Crystal record: AlVO4 (I41/amd)

AlVO4 was modelled from ScVO4 (I41/amd) by replacing Sc by Al.

VASP relaxed the cell in HSE06, with PBE PAW potentials (O, Al, V_sv), a 520 eV cutoff, Gaussian smearing of 0.02 eV, 25% exact exchange screened at 0.2 1/Å, and energies, forces and stresses corrected to twice the k-points along each axis by r2SCAN's change. A copy was also relaxed with r2SCAN (VASP) and the machine-learned potential PET-MAD-S 1.6+D3(BJ).

Computing times, on virtual CPUs of a shared AMD EPYC server
Method | k-points | One run
HSE06 (VASP) | 2×2×2 | 6.6 min on 2 CPUs
r2SCAN (VASP) | 6×6×6 | 3.9 min on 1 CPU
MS2 (VASP) | 6×6×6 | 2.5 min on 2 CPUs
N12-SX (VASP) | 3×3×3 | 2.9 min on 12 CPUs
HSE06+BSE (VASP) | 5×5×5 | 9.1 min on 16 CPUs
PET-MAD-S 1.6+D3(BJ) | n/a | under 1 s on 1 CPU
One run is the wall time to compute the 12-atom cell from scratch, at fixed geometry with those k-points, plus any analysis of its bands, orbitals and charges, which differs between methods. Semilocal runs correct the energies, forces and stresses of HSE06 (VASP) for a coarse k-mesh, and a single run's time leaves them out. The time of a method with +BSE in its name includes its semilocal bands and screening, but not the run whose gap it borrows.

The cell's proportions changed by 58% as it relaxed. To within 0.02 Å, the relaxed crystal has the higher symmetry Fd-3m. In a test of crystals so near a higher symmetry, about one in twenty had stopped over 1 meV per atom short of its minimum. Optical values are for the mean permittivity over polarisations, from direct transitions, broadened by 0.1 eV or more, and lack excitons, local fields and phonons. They have a k-mesh of their own (12×12×12), which can leave them a few per cent off. For HSE06 they come from its own bands, often on a coarser mesh. The onset of absorption is not the band gap. In tests on known crystals, it was typically 23% too low in PBEsol and 8% too low in r2SCAN, but 9% too high with the hybrid HSE06. The HSE06 k-mesh is coarse, which can put its gap about 0.1 eV off.

The crystal is tetragonal (I41/amd). Its primitive cell in POSCAR format:
AlVO4
1.0
-2.8438 2.8438 4.023
2.8438 -2.8438 4.023
2.8438 2.8438 -4.023
O Al V
8 2 2
Direct
0.1331 0.3777 0.7554
0.6169 0.8723 0.7446
0.1277 0.8723 0.7446
0.6223 0.3777 0.7554
0.6223 0.3777 0.2446
0.1277 0.8723 0.2554
0.1277 0.3831 0.2554
0.6223 0.8669 0.2446
0.75 0.25 0.5
0 0 0
0.5 0.5 0
0.25 0.75 0.5

At 0 K, PBEsol in the program VASP finds no imaginary vibration at the zone centre.

Property | Method and value
Band gap (eV) | HSE06 gives 4.48, r2SCAN gives 3.19
Formation energy (eV/atom) | HSE06 gives −2.587, r2SCAN gives −2.739
Volume per atom (Å³) | HSE06 gives 10.84, r2SCAN gives 10.94, PET-MAD-S 1.6+D3(BJ) gives 10.84
Onset of strong absorption (10 per μm), in eV | HSE06 gives 4.73, r2SCAN gives 3.45

In HSE06 the gap is indirect; the valence edge is mainly O p. Excitons were added by the Bethe-Salpeter equation (HSE06+BSE, in VASP), on r2SCAN bands moved rigidly to the gap of HSE06. In tests, such excitons' binding energies lay 10 to 90% above those of published calculations. The ions are held still. In a polar crystal their screening weakens the real binding, at times severalfold if it is well under 1 eV. The equation's k-mesh and limited bands can put its refractive index 5% off, or 10% near the absorption edge. HSE06's gap is often 1 to 3 eV too narrow in a wide-gap crystal, and about 1 eV in a thin film, which puts the excitons too low by as much, and an index up to 15% too high. In HSE06+BSE, the lowest direct exciton's binding energy is 1.68 eV, the lowest bright exciton's energy is 3.16 eV, the onset of strong absorption is 3.06 eV and the mean refractive index at 589 nm is 2.14. The binding energy counts from the smallest direct gap, and that exciton is dark or weak.